Relaxed structures: La2RuFeSi4

Films of La2RuFeSi4 with (010) faces were cut to different thicknesses. Each has the bulk's composition, and bare surfaces. Indices refer to the conventional cell of the ordered crystal (Amm2). The in-plane lattice was held at the bulk's, and all atoms relaxed.

La2RuFeSi4 (Amm2), relaxed in PBEsol:
{"group": "Amm2", "cell": {"a": 4.078, "b": 4.196, "c": 16.941}, "sites": [["Fe", "2a", 0, 0, 0.3549], ["La", "2a", 0, 0, 0.9992], ["La", "2b", 0.5, 0, 0.2114], ["Ru", "2b", 0.5, 0, 0.8556], ["Si", "2a", 0, 0, 0.6422], ["Si", "2a", 0, 0, 0.792], ["Si", "2b", 0.5, 0, 0.4175], ["Si", "2b", 0.5, 0, 0.5677]]}

The (010) surface of La2RuFeSi4 (Amm2), 4.2 Å film, relaxed in PBEsol:
16
Lattice="16.9404 0 0 0 4.0778 0 0 0 15.0981" pbc="T T F"
Si 12.383 0 5.819
Ru 11.181 2.039 6.195
La 8.53 0 6.321
Si 14.664 0 6.531
Si 15.855 2.039 6.633
Si 1.292 2.039 6.837
La 4.431 2.039 6.922
Fe 10.599 0 7.448
Fe 2.129 0 7.651
La 12.902 2.039 8.177
Si 9.762 2.039 8.261
Si 7.384 2.039 8.465
Si 6.194 0 8.567
La 0.06 0 8.777
Ru 2.711 2.039 8.903
Si 3.913 0 9.279

The (010) surface of La2RuFeSi4 (Amm2), 4.2 Å film, relaxed in r2SCAN:
16
Lattice="17.1264 0 0 0 4.1046 0 0 0 15.0981" pbc="T T F"
Si 12.551 0 5.844
Ru 11.339 2.052 6.212
La 8.611 0 6.255
Si 14.836 0 6.525
Si 16.029 2.052 6.652
Si 1.274 2.052 6.876
La 4.476 2.052 6.882
Fe 10.686 0 7.393
Fe 2.123 0 7.706
Si 9.837 2.052 8.222
La 13.039 2.052 8.216
Si 7.466 2.052 8.446
Si 6.272 0 8.573
La 0.048 0 8.843
Ru 2.776 2.052 8.887
Si 3.988 0 9.254

The (010) surface of La2RuFeSi4 (Amm2), 6.3 Å film, spin-polarized, relaxed in PBEsol:
24
Lattice="16.9404 0 0 0 4.0778 0 0 0 17.1962" pbc="T T F"
Si 14.524 0 6.341
Si 15.759 2.039 6.334
La 8.845 0 6.489
Si 12.095 0 6.483
Si 1.264 2.039 6.469
La 4.591 2.039 6.52
Ru 10.96 2.039 6.612
Fe 2.276 0 6.935
Si 3.797 0 8.598
Si 6.163 0 8.598
Fe 10.913 0 8.598
La 16.803 0 8.598
Ru 2.52 2.039 8.598
Si 7.366 2.039 8.598
Si 9.855 2.039 8.598
La 13.352 2.039 8.598
Fe 2.276 0 10.261
Ru 10.96 2.039 10.584
La 8.845 0 10.707
Si 12.095 0 10.713
Si 1.264 2.039 10.727
La 4.591 2.039 10.676
Si 14.524 0 10.855
Si 15.759 2.039 10.863

The (010) surface of La2RuFeSi4 (Amm2), 6.3 Å film, spin-polarized, relaxed in r2SCAN (doubtful):
24
Lattice="17.1264 0 0 0 4.1046 0 0 0 17.1962" pbc="T T F"
Si 14.656 0 6.236
Si 15.889 2.052 6.243
Si 12.247 0 6.284
La 8.882 0 6.406
Si 1.159 2.052 6.502
La 4.974 2.052 6.568
Ru 11.138 2.052 6.753
Fe 2.242 0 6.909
Si 3.856 0 8.598
Si 6.244 0 8.598
Fe 11.102 0 8.598
La 16.876 0 8.598
Ru 2.526 2.052 8.598
Si 7.4 2.052 8.598
Si 9.779 2.052 8.598
La 13.56 2.052 8.598
Fe 2.242 0 10.288
Ru 11.138 2.052 10.443
La 4.974 2.052 10.628
Si 1.159 2.052 10.694
La 8.882 0 10.79
Si 12.247 0 10.912
Si 14.656 0 10.96
Si 15.889 2.052 10.953

The (010) surface of La2RuFeSi4 (Amm2), 8.4 Å film, spin-polarized, relaxed in PBEsol:
32
Lattice="16.9404 0 0 0 4.0778 0 0 0 19.2942" pbc="T T F"
Si 15.785 2.039 6.329
La 8.907 0 6.421
Si 14.558 0 6.353
Si 12.141 0 6.545
Si 1.254 2.039 6.479
La 4.448 2.039 6.454
Ru 11.008 2.039 6.653
Fe 2.306 0 6.854
Si 6.058 0 8.332
Si 7.331 2.039 8.352
Fe 10.926 0 8.601
Ru 2.439 2.039 8.6
Si 9.828 2.039 8.624
La 13.445 2.039 8.633
Si 3.625 0 8.743
La 16.871 0 8.668
La 8.401 0 10.626
Si 12.095 0 10.551
Fe 2.456 0 10.693
Si 1.358 2.039 10.67
La 4.975 2.039 10.662
Ru 10.91 2.039 10.695
Si 15.801 2.039 10.942
Si 14.528 0 10.962
Fe 10.776 0 12.44
Ru 2.538 2.039 12.641
Si 3.671 0 12.749
Si 9.724 2.039 12.816
La 12.918 2.039 12.84
La 0.437 0 12.873
Si 6.088 0 12.941
Si 7.315 2.039 12.965

The (010) surface of La2RuFeSi4 (Amm2), 8.4 Å film, spin-polarized, relaxed in r2SCAN (doubtful):
32
Lattice="17.1264 0 0 0 4.1046 0 0 0 19.2942" pbc="T T F"
Si 14.656 0 6.221
Si 15.888 2.052 6.203
La 9.087 0 6.42
Si 12.251 0 6.415
Si 1.167 2.052 6.414
La 4.806 2.052 6.436
Fe 2.254 0 6.815
Ru 11.177 2.052 6.901
Si 6.19 0 8.375
Si 7.38 2.052 8.373
Ru 2.491 2.052 8.487
Si 3.771 0 8.591
La 16.942 0 8.588
La 13.581 2.052 8.593
Fe 11.023 0 8.778
Si 9.812 2.052 8.781
Fe 2.459 0 10.516
Si 1.249 2.052 10.514
La 8.379 0 10.706
Si 12.334 0 10.704
La 5.018 2.052 10.701
Ru 11.055 2.052 10.807
Si 14.753 0 10.919
Si 15.944 2.052 10.922
Ru 2.614 2.052 12.393
Fe 10.818 0 12.479
La 0.524 0 12.874
Si 3.688 0 12.88
Si 9.73 2.052 12.881
La 13.369 2.052 12.858
Si 6.093 0 13.074
Si 7.325 2.052 13.091

The (010) surface of La2RuFeSi4 (Amm2), 10.5 Å film, spin-polarized, relaxed in PBEsol:
40
Lattice="16.9404 0 0 0 4.0778 0 0 0 21.3923" pbc="T T F"
Si 14.546 0 6.325
Si 15.788 2.039 6.291
La 8.905 0 6.464
Si 12.097 0 6.506
Si 1.303 2.039 6.459
La 4.465 2.039 6.483
Ru 10.969 2.039 6.671
Fe 2.341 0 6.85
Si 6.066 0 8.354
Si 7.336 2.039 8.399
Fe 10.915 0 8.642
La 16.914 0 8.563
Ru 2.455 2.039 8.617
La 13.375 2.039 8.563
Si 9.832 2.039 8.668
Si 3.619 0 8.763
Fe 2.444 0 10.696
La 8.399 0 10.696
Si 12.043 0 10.696
Si 14.538 0 10.696
Si 1.338 2.039 10.696
La 5.006 2.039 10.696
Ru 10.932 2.039 10.696
Si 15.777 2.039 10.696
Si 3.619 0 12.63
Si 9.832 2.039 12.724
Fe 10.915 0 12.75
La 16.914 0 12.829
Ru 2.455 2.039 12.775
La 13.375 2.039 12.829
Si 6.066 0 13.038
Si 7.336 2.039 12.994
Fe 2.341 0 14.542
Ru 10.969 2.039 14.721
La 8.905 0 14.928
Si 12.097 0 14.887
Si 1.303 2.039 14.934
La 4.465 2.039 14.91
Si 14.546 0 15.068
Si 15.788 2.039 15.101

The (010) surface of La2RuFeSi4 (Amm2), 10.5 Å film, spin-polarized, relaxed in r2SCAN (doubtful):
40
Lattice="17.1264 0 0 0 4.1046 0 0 0 21.3923" pbc="T T F"
Si 14.693 0 6.189
Si 15.93 2.052 6.172
Si 12.259 0 6.343
La 9.118 0 6.376
Si 1.212 2.052 6.438
La 4.688 2.052 6.507
Fe 2.308 0 6.781
Ru 11.174 2.052 6.845
Si 6.129 0 8.345
Si 7.367 2.052 8.323
La 13.586 2.052 8.499
La 17.052 0 8.561
Ru 2.479 2.052 8.56
Si 3.671 0 8.734
Fe 11.028 0 8.689
Si 9.778 2.052 8.711
Fe 2.482 0 10.696
La 8.398 0 10.696
Si 12.271 0 10.696
Si 14.72 0 10.696
Si 1.363 2.052 10.696
La 5.045 2.052 10.696
Ru 11.029 2.052 10.696
Si 15.944 2.052 10.696
Si 3.671 0 12.658
Fe 11.028 0 12.703
Si 9.778 2.052 12.681
La 17.052 0 12.832
Ru 2.479 2.052 12.832
La 13.586 2.052 12.894
Si 6.129 0 13.047
Si 7.367 2.052 13.069
Ru 11.174 2.052 14.547
Fe 2.308 0 14.611
La 4.688 2.052 14.886
La 9.118 0 15.017
Si 12.259 0 15.05
Si 1.212 2.052 14.955
Si 14.693 0 15.203
Si 15.93 2.052 15.22
